Relaxed structures: CaAg2Se4

In CaAg2Se4 at 1 GPa, every Ag atom was replaced by Cu or Au. Each began in the structure of CaAg2Se4, and the atoms and the lattice relaxed at 1 GPa within its symmetry.

CaAg2Se4 (I41/a), at 1 GPa, relaxed in PBEsol (VASP):
{"group": "I4_1/a", "origin": 2, "cell": {"a": 7.311, "c": 12.193}, "sites": [["Ag", "8d", 0, 0, 0.5], ["Ca", "4a", 0, 0.25, 0.125], ["Se", "16f", 0.1543, 0.0535, 0.3196]]}

CaAg2Se4 (I41/a), at 1 GPa, relaxed in r2SCAN-L (VASP):
{"group": "I4_1/a", "origin": 2, "cell": {"a": 7.344, "c": 12.509}, "sites": [["Ag", "8d", 0, 0, 0.5], ["Ca", "4a", 0, 0.25, 0.125], ["Se", "16f", 0.1516, 0.0551, 0.3204]]}

CaAg2Se4 (I41/a), at 1 GPa, relaxed in BLYP (SIESTA):
{"group": "I4_1/a", "origin": 2, "cell": {"a": 7.77, "c": 12.322}, "sites": [["Ag", "8d", 0, 0, 0.5], ["Ca", "4a", 0, 0.25, 0.125], ["Se", "16f", 0.1685, 0.0542, 0.3184]]}

CaCu2Se4 (I41/a), at 1 GPa, relaxed in r2SCAN (VASP):
{"group": "I4_1/a", "origin": 2, "cell": {"a": 7.334, "c": 11.548}, "sites": [["Ca", "4a", 0, 0.25, 0.125], ["Cu", "8d", 0, 0, 0.5], ["Se", "16f", 0.1599, 0.0329, 0.3214]]}

CaCu2Se4 (I41/a), at 1 GPa, relaxed in PBEsol (VASP):
{"group": "I4_1/a", "origin": 2, "cell": {"a": 7.334, "c": 11.272}, "sites": [["Ca", "4a", 0, 0.25, 0.125], ["Cu", "8d", 0, 0, 0.5], ["Se", "16f", 0.1651, 0.0346, 0.3199]]}

CaAu2Se4 (I41/a), at 1 GPa, relaxed in r2SCAN (VASP):
{"group": "I4_1/a", "origin": 2, "cell": {"a": 7.295, "c": 12.544}, "sites": [["Au", "8d", 0, 0, 0.5], ["Ca", "4a", 0, 0.25, 0.125], ["Se", "16f", 0.1489, 0.0488, 0.3229]]}

CaAu2Se4 (I41/a), at 1 GPa, relaxed in PBEsol (VASP):
{"group": "I4_1/a", "origin": 2, "cell": {"a": 7.202, "c": 12.445}, "sites": [["Au", "8d", 0, 0, 0.5], ["Ca", "4a", 0, 0.25, 0.125], ["Se", "16f", 0.1477, 0.052, 0.3219]]}

CaAu2Se4 (I41/a), at 1 GPa, relaxed in r2SCAN-L (VASP):
{"group": "I4_1/a", "origin": 2, "cell": {"a": 7.289, "c": 12.611}, "sites": [["Au", "8d", 0, 0, 0.5], ["Ca", "4a", 0, 0.25, 0.125], ["Se", "16f", 0.1492, 0.0525, 0.3224]]}

CaAu2Se4 (I41/a), at 1 GPa, relaxed in BLYP (SIESTA):
{"group": "I4_1/a", "origin": 2, "cell": {"a": 7.527, "c": 12.868}, "sites": [["Au", "8d", 0, 0, 0.5], ["Ca", "4a", 0, 0.25, 0.125], ["Se", "16f", 0.154, 0.0536, 0.3221]]}
